Relaxed structures: Al2AsP

Biaxial strain was applied to Al2AsP in the (11-20) plane. Positive strain is tensile. Indices refer to the conventional cell of the ordered crystal (R3m). On the cubic axes of the simpler crystal in which As and P aren't told apart, (11-20) is of the type {110}. The atoms and the rest of the lattice relaxed, so that the only stress is the imposed one.

Al2AsP (R3m), +0.5% biaxial strain in the (11-20) plane, relaxed in PBEsol (VASP):
{"group": "Cm", "cell": {"a": 6.862, "b": 3.93, "c": 13.141, "beta": 100.02}, "sites": [["Al", "2a", 0.0019, 0, 0.0072], ["Al", "2a", 0.2494, 0, 0.7498], ["Al", "2a", 0.2496, 0.5, 0.2498], ["Al", "2a", 0.4971, 0, 0.4924], ["As", "2a", 0.187, 0, 0.5595], ["As", "2a", 0.4393, 0.5, 0.8167], ["P", "2a", 0.1889, 0.5, 0.0659], ["P", "2a", 0.4366, 0, 0.3086]]}

Al2AsP (R3m), +0.5% biaxial strain in the (11-20) plane, relaxed in PBE (CP2K):
{"group": "Cm", "cell": {"a": 6.919, "b": 3.964, "c": 13.253, "beta": 100.02}, "sites": [["Al", "2a", 0.0021, 0, 0.0073], ["Al", "2a", 0.2495, 0, 0.7498], ["Al", "2a", 0.2497, 0.5, 0.2498], ["Al", "2a", 0.4971, 0, 0.4923], ["As", "2a", 0.1869, 0, 0.5593], ["As", "2a", 0.4392, 0.5, 0.8166], ["P", "2a", 0.1889, 0.5, 0.0661], ["P", "2a", 0.4366, 0, 0.3087]]}

Al2AsP (R3m), +1% biaxial strain in the (11-20) plane, relaxed in PBEsol (VASP):
{"group": "Cm", "cell": {"a": 6.896, "b": 3.918, "c": 13.206, "beta": 100.02}, "sites": [["Al", "2a", 0.0015, 0, 0.0071], ["Al", "2a", 0.2489, 0, 0.7497], ["Al", "2a", 0.2493, 0.5, 0.2497], ["Al", "2a", 0.4968, 0, 0.4923], ["As", "2a", 0.1876, 0, 0.5596], ["As", "2a", 0.4397, 0.5, 0.8168], ["P", "2a", 0.1892, 0.5, 0.0661], ["P", "2a", 0.4371, 0, 0.3088]]}

Al2AsP (R3m), +1% biaxial strain in the (11-20) plane, relaxed in PBE (CP2K):
{"group": "Cm", "cell": {"a": 6.953, "b": 3.953, "c": 13.319, "beta": 100.02}, "sites": [["Al", "2a", 0.0017, 0, 0.0072], ["Al", "2a", 0.2491, 0, 0.7497], ["Al", "2a", 0.2494, 0.5, 0.2497], ["Al", "2a", 0.4968, 0, 0.4922], ["As", "2a", 0.1874, 0, 0.5594], ["As", "2a", 0.4395, 0.5, 0.8167], ["P", "2a", 0.1892, 0.5, 0.0663], ["P", "2a", 0.437, 0, 0.3089]]}

Al2AsP (R3m), +1.5% biaxial strain in the (11-20) plane, relaxed in PBEsol (VASP):
{"group": "Cm", "cell": {"a": 6.93, "b": 3.906, "c": 13.271, "beta": 100.02}, "sites": [["Al", "2a", 0.0011, 0, 0.0069], ["Al", "2a", 0.2484, 0, 0.7495], ["Al", "2a", 0.249, 0.5, 0.2496], ["Al", "2a", 0.4964, 0, 0.4922], ["As", "2a", 0.188, 0, 0.5597], ["As", "2a", 0.44, 0.5, 0.8169], ["P", "2a", 0.1895, 0.5, 0.0662], ["P", "2a", 0.4375, 0, 0.309]]}

Al2AsP (R3m), +1.5% biaxial strain in the (11-20) plane, relaxed in PBE (CP2K):
{"group": "Cm", "cell": {"a": 6.988, "b": 3.943, "c": 13.385, "beta": 100.02}, "sites": [["Al", "2a", 0.0013, 0, 0.0071], ["Al", "2a", 0.2487, 0, 0.7496], ["Al", "2a", 0.2492, 0.5, 0.2496], ["Al", "2a", 0.4965, 0, 0.4921], ["As", "2a", 0.1878, 0, 0.5594], ["As", "2a", 0.4399, 0.5, 0.8168], ["P", "2a", 0.1894, 0.5, 0.0664], ["P", "2a", 0.4373, 0, 0.309]]}

Al2AsP (R3m), +1.5% biaxial strain in the (11-20) plane, other dimensions held, relaxed in PBEsol (VASP):
{"group": "Cm", "cell": {"a": 6.93, "b": 3.942, "c": 13.271, "beta": 100.02}, "sites": [["Al", "2a", 0.0016, 0, 0.0071], ["Al", "2a", 0.2491, 0, 0.7497], ["Al", "2a", 0.2494, 0.5, 0.2497], ["Al", "2a", 0.4968, 0, 0.4923], ["As", "2a", 0.1874, 0, 0.5595], ["As", "2a", 0.4396, 0.5, 0.8167], ["P", "2a", 0.1892, 0.5, 0.0661], ["P", "2a", 0.437, 0, 0.3089]]}

Al2AsP (R3m), +1.5% biaxial strain in the (11-20) plane, other dimensions held, relaxed in PBE (CP2K):
{"group": "Cm", "cell": {"a": 6.988, "b": 3.975, "c": 13.385, "beta": 100.02}, "sites": [["Al", "2a", 0.0018, 0, 0.0072], ["Al", "2a", 0.2491, 0, 0.7497], ["Al", "2a", 0.2495, 0.5, 0.2497], ["Al", "2a", 0.4969, 0, 0.4922], ["As", "2a", 0.1872, 0, 0.5593], ["As", "2a", 0.4395, 0.5, 0.8166], ["P", "2a", 0.1892, 0.5, 0.0663], ["P", "2a", 0.4369, 0, 0.3089]]}
